Relaxed structures: Cs2SnCl6

A uniaxial stress strained Cs2SnCl6 along [001]. Positive strain is tensile. The atoms and the rest of the lattice relaxed, so that the only stress is the imposed one.

Cs2SnCl6 (Fm-3m), relaxed in r2SCAN+D3(BJ) (VASP):
{"group": "Fm-3m", "cell": {"a": 10.319}, "sites": [["Cl", "24e", 0, 0, 0.2373], ["Cs", "8c", 0.25, 0.25, 0.25], ["Sn", "4a", 0, 0, 0]]}

Cs2SnCl6 (Fm-3m), +0.8% uniaxial strain along [001], relaxed in PBEsol (VASP):
{"group": "I4/mmm", "cell": {"a": 7.299, "c": 10.429}, "sites": [["Cl", "4e", 0, 0, 0.2352], ["Cl", "8h", 0.2373, 0.2373, 0], ["Cs", "4d", 0, 0.5, 0.25], ["Sn", "2a", 0, 0, 0]]}

Cs2SnCl6 (Fm-3m), +0.8% uniaxial strain along [001], relaxed in r2SCAN+D3(BJ) (VASP):
{"group": "I4/mmm", "cell": {"a": 7.279, "c": 10.402}, "sites": [["Cl", "4e", 0, 0, 0.2356], ["Cl", "8h", 0.2377, 0.2377, 0], ["Cs", "4d", 0, 0.5, 0.25], ["Sn", "2a", 0, 0, 0]]}

Cs2SnCl6 (Fm-3m), +0.8% uniaxial strain along [001], relaxed in LDA (CP2K):
{"group": "I4/mmm", "cell": {"a": 7.07, "c": 10.104}, "sites": [["Cl", "4e", 0, 0, 0.2415], ["Cl", "8h", 0.2437, 0.2437, 0], ["Cs", "4d", 0, 0.5, 0.25], ["Sn", "2a", 0, 0, 0]]}

Cs2SnCl6 (Fm-3m), +1.6% uniaxial strain along [001], relaxed in PBEsol (VASP):
{"group": "I4/mmm", "cell": {"a": 7.281, "c": 10.511}, "sites": [["Cl", "4e", 0, 0, 0.2336], ["Cl", "8h", 0.2378, 0.2378, 0], ["Cs", "4d", 0, 0.5, 0.25], ["Sn", "2a", 0, 0, 0]]}

Cs2SnCl6 (Fm-3m), +1.6% uniaxial strain along [001], relaxed in r2SCAN+D3(BJ) (VASP):
{"group": "I4/mmm", "cell": {"a": 7.262, "c": 10.485}, "sites": [["Cl", "4e", 0, 0, 0.234], ["Cl", "8h", 0.2382, 0.2382, 0], ["Cs", "4d", 0, 0.5, 0.25], ["Sn", "2a", 0, 0, 0]]}

Cs2SnCl6 (Fm-3m), +1.6% uniaxial strain along [001], relaxed in LDA (CP2K):
{"group": "I4/mmm", "cell": {"a": 7.052, "c": 10.184}, "sites": [["Cl", "4e", 0, 0, 0.2399], ["Cl", "8h", 0.2442, 0.2442, 0], ["Cs", "4d", 0, 0.5, 0.25], ["Sn", "2a", 0, 0, 0]]}

Cs2SnCl6 (Fm-3m), +2.4% uniaxial strain along [001], relaxed in PBEsol (VASP):
{"group": "I4/mmm", "cell": {"a": 7.268, "c": 10.594}, "sites": [["Cl", "4e", 0, 0, 0.2321], ["Cl", "8h", 0.2381, 0.2381, 0], ["Cs", "4d", 0, 0.5, 0.25], ["Sn", "2a", 0, 0, 0]]}

Cs2SnCl6 (Fm-3m), +2.4% uniaxial strain along [001], relaxed in r2SCAN+D3(BJ) (VASP):
{"group": "I4/mmm", "cell": {"a": 7.246, "c": 10.567}, "sites": [["Cl", "4e", 0, 0, 0.2324], ["Cl", "8h", 0.2386, 0.2386, 0], ["Cs", "4d", 0, 0.5, 0.25], ["Sn", "2a", 0, 0, 0]]}

Cs2SnCl6 (Fm-3m), +2.4% uniaxial strain along [001], relaxed in LDA (CP2K):
{"group": "I4/mmm", "cell": {"a": 7.036, "c": 10.264}, "sites": [["Cl", "4e", 0, 0, 0.2383], ["Cl", "8h", 0.2446, 0.2446, 0], ["Cs", "4d", 0, 0.5, 0.25], ["Sn", "2a", 0, 0, 0]]}

Cs2SnCl6 (Fm-3m), +2.4% uniaxial strain along [001], other dimensions held, relaxed in PBEsol (VASP):
{"group": "I4/mmm", "cell": {"a": 7.316, "c": 10.594}, "sites": [["Cl", "4e", 0, 0, 0.232], ["Cl", "8h", 0.2367, 0.2367, 0], ["Cs", "4d", 0, 0.5, 0.25], ["Sn", "2a", 0, 0, 0]]}

Cs2SnCl6 (Fm-3m), +2.4% uniaxial strain along [001], other dimensions held, relaxed in r2SCAN+D3(BJ) (VASP):
{"group": "I4/mmm", "cell": {"a": 7.297, "c": 10.567}, "sites": [["Cl", "4e", 0, 0, 0.2323], ["Cl", "8h", 0.2372, 0.2372, 0], ["Cs", "4d", 0, 0.5, 0.25], ["Sn", "2a", 0, 0, 0]]}

Cs2SnCl6 (Fm-3m), +2.4% uniaxial strain along [001], other dimensions held, relaxed in LDA (CP2K):
{"group": "I4/mmm", "cell": {"a": 7.088, "c": 10.264}, "sites": [["Cl", "4e", 0, 0, 0.2383], ["Cl", "8h", 0.2431, 0.2431, 0], ["Cs", "4d", 0, 0.5, 0.25], ["Sn", "2a", 0, 0, 0]]}
